Crystal record: Cd2PbSnS4 (Cmmm)

Cd2PbSnS4 was derived from Pb3SnTe4 (Cmmm; itself made from PbTe by substitution) by replacing Te by S, then replacing 66.7% of the Pb by Hg in an ordered pattern, then replacing Hg by Cd.

Method
r2SCAN: meta-GGA DFT (our DFT code), gave the structure
PBEsol: plane-wave DFT (our DFT code), relaxed for itself
PET-OMAD-S: machine-learned potential, relaxed for itself

Computing times, on virtual CPUs of a shared Intel Xeon (Granite Rapids) server
Method | k-points | One run
r2SCAN (our DFT code) | 6×6×10 | 4.1 min on 1 CPU
r2SCAN (VASP) | 6×6×10 | not given
PBEsol (our DFT code) | 6×6×10 | 2.2 min on 1 CPU
r2SCAN+SOC (our DFT code) | 6×6×10 | 8.2 min on 2 CPUs
HSEsol (our DFT code) | 4×4×6 | 83 s on 6 CPUs
PET-OMAD-S | n/a | under 1 s on 1 CPU
One run is the wall time to compute the 8-atom cell from scratch, at fixed geometry with those k-points, plus any analysis of its bands, orbitals and charges, which differs between methods.

A machine-learned potential finds that this structure, once disturbed, distorts and gains at least 24 meV per atom. The density of states is a broadened average over interpolated bands, and can be 20% or more from the value at the Fermi level itself. The formation energy's elemental references include the S8 molecule.

Structure
The crystal is orthorhombic (Cmmm). Its primitive cell in fractional coordinates:
a, b, c = 6.949, 6.949, 4.014 Å; α, β, γ = 90°, 90°, 109.38°
Sn 0.5 0.5 0.5
S 0.2572 0.2572 0
S 0.2535 0.7465 0.5
S 0.7465 0.2535 0.5
S 0.7428 0.7428 0
Cd 0 0.5 0
Cd 0.5 0 0
Pb 0 0 0.5

Properties
Property | r2SCAN | PBEsol | PET-OMAD-S
Formation energy (eV/atom) | −0.593 | −0.494 | −0.487
Volume per atom (Å³) | 22.86 | 22.10 | 22.13
Bulk modulus (GPa) | n/a | n/a | 64
Density of states at E_F (states/eV per atom) | 0.14 | 0.18 | n/a
Highest phonon at Γ (cm⁻¹) | n/a | 257 | 250

It has no band gap in r2SCAN.

Stability
At 0 K, PBEsol finds no imaginary vibration at the zone centre.